AgCuNiSn (F-43m)

The starting structure is that of Ni3Sn (Fm-3m), with 1/3 of the Ni replaced by Cu and 1/3 of the Ni replaced by Ag in one ordered arrangement.

Method
We optimised the atoms and lattice with plane-wave PBEsol in VASP, keeping the symmetry. For comparison we relaxed it with the machine-learned potential PET-OMat-S.

Computing times, on virtual CPUs of a shared server
Method | k-points | One run
PBEsol (VASP) | 10×10×10 | 43 s on 1 CPU
TPSS (VASP) | 10×10×10 | 3 min on 1 CPU
PET-OMat-S | n/a | under 1 s on 1 CPU
One run is the wall time to compute the 4-atom cell from scratch, at fixed geometry with those k-points, plus any analysis of its bands, orbitals and charges, which differs between methods.

A machine-learned potential finds that this structure, once disturbed, distorts and gains at least 130 meV per atom. The density of states is a broadened average over interpolated bands, and can be 20% or more from the value at the Fermi level itself. The properties listed below are for a state with no moment on Ni. The Fermi velocity is from interpolated bands, which at times puts it 10 to 20% too low.

Structure
data_AgCuNiSn
_symmetry_space_group_name_H-M 'F-43m'
_symmetry_Int_Tables_number 216
_cell_length_a 6.204
_cell_length_b 6.204
_cell_length_c 6.204
_cell_angle_alpha 90
_cell_angle_beta 90
_cell_angle_gamma 90
loop_
_atom_site_label
_atom_site_fract_x
_atom_site_fract_y
_atom_site_fract_z
Ni1 0 0 0.5
Cu1 0.25 0.25 0.25
Ag1 0.25 0.25 0.75
Sn1 0 0 0

Properties
Property | PBEsol | PET-OMat-S
Formation energy (eV/atom) | 0.116 | 0.138
Volume per atom (Å³) | 14.92 | 15.62
Density of states at E_F (states/eV per atom) | 0.46 | n/a
Mean Fermi velocity (10⁵ m/s) | 7.1 | n/a

It has no band gap in PBEsol.

Stability
At 0 K, PET-OMat-S finds it unstable against strain. In PBEsol it is unstable against its elements.